Computed properties of Be2HfNbSi2 (P-3m1)

Be2HfNbSi2 was derived from Be2HfZrSi2 (P-3m1; itself made from ZrBeSi by substitution) by replacing Zr by Nb.

The geometry is from PBEsol (VASP, 450 eV cutoff) under symmetry constraints. Values from the machine-learned potential SevenNet-0 follow a separate relaxation.

Computing times, on virtual CPUs of a shared server
Method | k-points | One run
PBEsol (VASP) | 11×11×5 | not given
MS2 (GPAW) | 11×11×5 | 3.5 min on 2 CPUs
SevenNet-0 | n/a | under 1 s on 1 CPU
One run is the wall time to compute the 6-atom cell from scratch, at fixed geometry with those k-points, plus any analysis of its bands, orbitals and charges, which differs between methods.

The density of states is a broadened average over interpolated bands, and can be 20% or more from the value at the Fermi level itself.

The crystal is trigonal (P-3m1). Its primitive cell in fractional coordinates:
a, b, c = 3.678, 3.678, 6.778 Å; α, β, γ = 90°, 90°, 120°
Be 0.6667 0.3333 0.7583
Be 0.3333 0.6667 0.2417
Si 0.6667 0.3333 0.245
Si 0.3333 0.6667 0.755
Nb 0 0 0
Hf 0 0 0.5

Formation energy (eV/atom): PBEsol gives −0.572, SevenNet-0 gives −0.567
Volume per atom (Å³): PBEsol gives 13.24, SevenNet-0 gives 13.39
Bulk modulus (GPa): SevenNet-0 gives 192
Density of states at E_F (states/eV per atom): PBEsol gives 0.30

It has no band gap in PBEsol, and the states at the Fermi level are mainly Nb d and Hf d.

At 0 K, SevenNet-0 finds a vibration that is very soft or unstable.